Relaxed structures: BPS4

In BPS4, every S atom was replaced by O or Te. Each began in the structure of BPS4, and the atoms and the lattice relaxed within its symmetry.

BPO4 (I222), relaxed in PBE+D3(BJ) (VASP):
{"group": "I222", "cell": {"a": 4.226, "b": 4.532, "c": 7.323}, "sites": [["B", "2b", 0, 0.5, 0.5], ["O", "8k", 0.2395, 0.3233, 0.3935], ["P", "2a", 0, 0, 0]]}
